Computed properties of CsAuCuI3 (Ama2)

The starting structure is that of CsCu2I3 (Cmcm), with half of the Cu replaced by Au in one ordered arrangement.

How was it computed?
Structure relaxed by PBE in our DFT code. Also run on that structure: the hybrid HSE06+D3(BJ) (our DFT code) and SCAN (VASP).

Computing times, on virtual CPUs of a shared Intel Xeon (Granite Rapids) server
Method | k-points | One run
PBE (our DFT code) | 4×3×3 | 3.9 min on 1 CPU
SCAN (VASP) | 4×3×3 | not given
HSE06+D3(BJ) (our DFT code) | 3×2×2 | 3.5 min on 4 CPUs
One run is the wall time to compute the 12-atom cell from scratch, at fixed geometry with those k-points, plus any analysis of its bands, orbitals and charges, which differs between methods.

A machine-learned potential finds that this structure, once disturbed, distorts and gains at least 50 meV per atom. Spin-orbit coupling is left out of the properties listed below, though the crystal holds I. The formation energy's elemental references include the I2 molecule.

What does the calculation predict?
Band gap (eV): PBE gives 1.06, HSE06+D3(BJ) gives 2.21, SCAN gives 1.23
Formation energy (eV/atom): PBE gives −0.651
Volume per atom (Å³): PBE gives 39.30
Harmonic-mean electron mass (m_e): PBE gives 0.329

In PBE the gap is direct; the valence edge is mainly I p and Cu d; the conduction edge is mainly Au s and I p. Local-orbital WC in the program SIESTA disagrees on the volume per atom, giving 33.86 Å³. The machine-learned potential SevenNet-0 has no result, as it relaxes the parent to another structure.

What is known of its stability?
At 0 K, PBE finds it unstable, with imaginary vibration at the zone centre (down to 41i cm⁻¹).

Where are the atoms?
The crystal is orthorhombic (Ama2). Its primitive cell in POSCAR format:
CsAuCuI3
1.0
6.1856 0 0
0 7.1607 5.3238
0 -7.1607 5.3238
Cu I Cs Au
2 6 2 2
Direct
0 0.8739 0.8739
0.5 0.8739 0.8739
0.75 0.8435 0.1084
0.25 0.1084 0.8435
0.25 0.6177 0.8277
0.75 0.4068 0.1578
0.75 0.8277 0.6177
0.25 0.1578 0.4068
0.75 0.3442 0.6825
0.25 0.6825 0.3442
0.5 0.1318 0.1318
0 0.1318 0.1318